Relaxed structures: Y3In2Al2GaN8

A uniaxial stress strained Y3In2Al2GaN8 along [100]. Positive strain is tensile. Indices refer to the conventional cell of the ordered crystal (Cm). The atoms and the rest of the lattice relaxed, so that the only stress is the imposed one.

Y3In2Al2GaN8 (Cm), -2.4% uniaxial strain along [100], relaxed in PBEsol:
{"group": "Cm", "cell": {"a": 20.583, "b": 3.239, "c": 5.651, "beta": 95.51}, "sites": [["Al", "2a", 0.1227, 0, 0.3761], ["Al", "2a", 0.3708, 0, 0.1454], ["Ga", "2a", 0.125, 0.5, 0.8638], ["In", "2a", 0.0031, 0.5, 0.4949], ["In", "2a", 0.0035, 0, 0.0054], ["N", "2a", 0.0701, 0.5, 0.2097], ["N", "2a", 0.0715, 0, 0.6809], ["N", "2a", 0.1767, 0, 0.0607], ["N", "2a", 0.18, 0.5, 0.5573], ["N", "2a", 0.3137, 0, 0.4281], ["N", "2a", 0.3161, 0.5, 0.9536], ["N", "2a", 0.4304, 0.5, 0.276], ["N", "2a", 0.4451, 0, 0.8141], ["Y", "2a", 0.2439, 0.5, 0.2485], ["Y", "2a", 0.2466, 0, 0.7521], ["Y", "2a", 0.3809, 0.5, 0.6334]]}

Y3In2Al2GaN8 (Cm), -1.2% uniaxial strain along [100], relaxed in PBEsol:
{"group": "Cm", "cell": {"a": 20.835, "b": 3.226, "c": 5.654, "beta": 95.89}, "sites": [["Al", "2a", 0.1225, 0, 0.3765], ["Al", "2a", 0.37, 0, 0.151], ["Ga", "2a", 0.1254, 0.5, 0.8595], ["In", "2a", 0.0032, 0.5, 0.495], ["In", "2a", 0.0035, 0, 0.0061], ["N", "2a", 0.0695, 0.5, 0.2126], ["N", "2a", 0.0722, 0, 0.6819], ["N", "2a", 0.1768, 0, 0.0587], ["N", "2a", 0.1802, 0.5, 0.5553], ["N", "2a", 0.3135, 0, 0.4296], ["N", "2a", 0.3159, 0.5, 0.9544], ["N", "2a", 0.4293, 0.5, 0.2743], ["N", "2a", 0.4465, 0, 0.809], ["Y", "2a", 0.2435, 0.5, 0.2482], ["Y", "2a", 0.2469, 0, 0.7518], ["Y", "2a", 0.381, 0.5, 0.6362]]}

Y3In2Al2GaN8 (Cm), +1.2% uniaxial strain along [100], relaxed in PBEsol:
{"group": "Cm", "cell": {"a": 21.341, "b": 3.203, "c": 5.661, "beta": 96.72}, "sites": [["Al", "2a", 0.122, 0, 0.3789], ["Al", "2a", 0.3685, 0, 0.1594], ["Ga", "2a", 0.1266, 0.5, 0.8516], ["In", "2a", 0.0033, 0.5, 0.4953], ["In", "2a", 0.0038, 0, 0.0077], ["N", "2a", 0.0683, 0.5, 0.218], ["N", "2a", 0.0735, 0, 0.683], ["N", "2a", 0.1772, 0, 0.0534], ["N", "2a", 0.1803, 0.5, 0.5511], ["N", "2a", 0.3132, 0, 0.4323], ["N", "2a", 0.3155, 0.5, 0.9555], ["N", "2a", 0.4274, 0.5, 0.2723], ["N", "2a", 0.4487, 0, 0.8021], ["Y", "2a", 0.2428, 0.5, 0.2471], ["Y", "2a", 0.2477, 0, 0.7507], ["Y", "2a", 0.3812, 0.5, 0.6414]]}

Y3In2Al2GaN8 (Cm), +2.4% uniaxial strain along [100], relaxed in PBEsol:
{"group": "Cm", "cell": {"a": 21.595, "b": 3.188, "c": 5.681, "beta": 97.47}, "sites": [["Al", "2a", 0.1211, 0, 0.3849], ["Al", "2a", 0.3676, 0, 0.1638], ["Ga", "2a", 0.1278, 0.5, 0.8463], ["In", "2a", 0.0027, 0.5, 0.495], ["In", "2a", 0.0044, 0, 0.0084], ["N", "2a", 0.0675, 0.5, 0.2232], ["N", "2a", 0.074, 0, 0.6842], ["N", "2a", 0.1782, 0, 0.0457], ["N", "2a", 0.1801, 0.5, 0.5474], ["N", "2a", 0.3131, 0, 0.4334], ["N", "2a", 0.3154, 0.5, 0.9563], ["N", "2a", 0.4265, 0.5, 0.2729], ["N", "2a", 0.4498, 0, 0.7995], ["Y", "2a", 0.2422, 0.5, 0.2453], ["Y", "2a", 0.2485, 0, 0.7492], ["Y", "2a", 0.3812, 0.5, 0.6445]]}

Y3In2Al2GaN8 (Cm), +2.4% uniaxial strain along [100], other dimensions held, relaxed in PBEsol:
{"group": "Cm", "cell": {"a": 21.594, "b": 3.214, "c": 5.658, "beta": 96.42}, "sites": [["Al", "2a", 0.1223, 0, 0.3767], ["Al", "2a", 0.3681, 0, 0.1622], ["Ga", "2a", 0.1271, 0.5, 0.8496], ["In", "2a", 0.0033, 0, 0.0084], ["In", "2a", 0.0043, 0.5, 0.4977], ["N", "2a", 0.0677, 0.5, 0.2184], ["N", "2a", 0.0743, 0, 0.6836], ["N", "2a", 0.1772, 0, 0.0558], ["N", "2a", 0.1804, 0.5, 0.5515], ["N", "2a", 0.3132, 0, 0.4334], ["N", "2a", 0.3147, 0.5, 0.9542], ["N", "2a", 0.426, 0.5, 0.2688], ["N", "2a", 0.4492, 0, 0.7986], ["Y", "2a", 0.243, 0.5, 0.2479], ["Y", "2a", 0.2479, 0, 0.7511], ["Y", "2a", 0.3812, 0.5, 0.6422]]}
